Relaxed structures: Sc4CPb2

In Sc4CPb2, a fraction x of the Pb atoms was replaced by Bi. Every composition used one cell of 14 atoms with 4 of these sites, and the atoms and the lattice relaxed.

Sc8C2BiPb3 (Amm2), relaxed in PBEsol (doubtful: it relaxed to a cell whose proportions differ from the given one's by over 8%):
{"group": "Amm2", "cell": {"a": 6.29, "b": 6.29, "c": 14.915}, "sites": [["Bi", "2a", 0, 0, 0.3538], ["C", "2a", 0, 0, 0.9991], ["C", "2b", 0.5, 0, 0.4995], ["Pb", "2a", 0, 0, 0.6455], ["Pb", "2b", 0.5, 0, 0.1464], ["Pb", "2b", 0.5, 0, 0.8542], ["Sc", "2a", 0, 0, 0.1509], ["Sc", "2a", 0, 0, 0.8475], ["Sc", "2b", 0.5, 0, 0.3479], ["Sc", "2b", 0.5, 0, 0.6528], ["Sc", "8f", 0.2511, 0.2491, 0.0006]]}

Sc8C2BiPb3 (Amm2), relaxed in HSE06:
{"group": "Amm2", "cell": {"a": 6.34, "b": 6.34, "c": 15.023}, "sites": [["Bi", "2a", 0, 0, 0.3536], ["C", "2a", 0, 0, 0.9989], ["C", "2b", 0.5, 0, 0.4991], ["Pb", "2a", 0, 0, 0.6457], ["Pb", "2b", 0.5, 0, 0.1467], ["Pb", "2b", 0.5, 0, 0.8538], ["Sc", "2a", 0, 0, 0.1504], ["Sc", "2a", 0, 0, 0.8479], ["Sc", "2b", 0.5, 0, 0.3483], ["Sc", "2b", 0.5, 0, 0.6527], ["Sc", "8f", 0.2514, 0.2489, 0.0007]]}

Sc4CBiPb (Cmcm), relaxed in PBEsol (doubtful: it relaxed to a cell whose proportions differ from the given one's by over 8%):
{"group": "Cmcm", "cell": {"a": 6.297, "b": 14.909, "c": 6.299}, "sites": [["Bi", "4c", 0, 0.3971, 0.25], ["C", "4c", 0, 0.2493, 0.75], ["Pb", "4c", 0, 0.1039, 0.25], ["Sc", "4c", 0, 0.098, 0.75], ["Sc", "4c", 0, 0.3998, 0.75], ["Sc", "8d", 0.25, 0.25, 0]]}

Sc4CBiPb (Cmcm), relaxed in HSE06:
{"group": "Cmcm", "cell": {"a": 6.349, "b": 15.002, "c": 6.352}, "sites": [["Bi", "4c", 0, 0.3974, 0.25], ["C", "4c", 0, 0.2493, 0.75], ["Pb", "4c", 0, 0.1038, 0.25], ["Sc", "4c", 0, 0.0982, 0.75], ["Sc", "4c", 0, 0.3995, 0.75], ["Sc", "8d", 0.25, 0.25, 0]]}

Sc8C2Bi3Pb (Amm2), relaxed in PBEsol (doubtful: it relaxed to a cell whose proportions differ from the given one's by over 8%):
{"group": "Amm2", "cell": {"a": 6.307, "b": 6.308, "c": 14.908}, "sites": [["Bi", "2a", 0, 0, 0.3531], ["Bi", "2a", 0, 0, 0.6471], ["Bi", "2b", 0.5, 0, 0.8526], ["C", "2a", 0, 0, 0.9999], ["C", "2b", 0.5, 0, 0.4991], ["Pb", "2b", 0.5, 0, 0.1468], ["Sc", "2a", 0, 0, 0.15], ["Sc", "2a", 0, 0, 0.8507], ["Sc", "2b", 0.5, 0, 0.3491], ["Sc", "2b", 0.5, 0, 0.6497], ["Sc", "8f", 0.2505, 0.2496, 0.0005]]}

Sc8C2Bi3Pb (Amm2), relaxed in HSE06:
{"group": "Amm2", "cell": {"a": 6.361, "b": 6.361, "c": 14.988}, "sites": [["Bi", "2a", 0, 0, 0.3527], ["Bi", "2a", 0, 0, 0.6473], ["Bi", "2b", 0.5, 0, 0.1473], ["C", "2a", 0, 0, 0.0005], ["C", "2b", 0.5, 0, 0.5014], ["Pb", "2b", 0.5, 0, 0.8535], ["Sc", "2a", 0, 0, 0.1488], ["Sc", "2a", 0, 0, 0.8502], ["Sc", "2b", 0.5, 0, 0.3506], ["Sc", "2b", 0.5, 0, 0.6506], ["Sc", "8f", 0.2492, 0.2491, 0.4993]]}

Sc4CBi2 (I4/mmm), relaxed in r2SCAN:
{"group": "I4/mmm", "cell": {"a": 4.512, "c": 15.072}, "sites": [["Bi", "4e", 0, 0, 0.3528], ["C", "2a", 0, 0, 0], ["Sc", "4c", 0, 0.5, 0], ["Sc", "4e", 0, 0, 0.1487]]}

Sc4CBi2 (I4/mmm), relaxed in PBEsol (doubtful: it relaxed to a cell whose proportions differ from the given one's by over 8%):
{"group": "I4/mmm", "cell": {"a": 4.463, "c": 14.922}, "sites": [["Bi", "4e", 0, 0, 0.3527], ["C", "2a", 0, 0, 0], ["Sc", "4c", 0, 0.5, 0], ["Sc", "4e", 0, 0, 0.1493]]}

Sc4CBi2 (I4/mmm), relaxed in HSE06:
{"group": "I4/mmm", "cell": {"a": 4.505, "c": 15.003}, "sites": [["Bi", "4e", 0, 0, 0.3527], ["C", "2a", 0, 0, 0], ["Sc", "4c", 0, 0.5, 0], ["Sc", "4e", 0, 0, 0.1487]]}
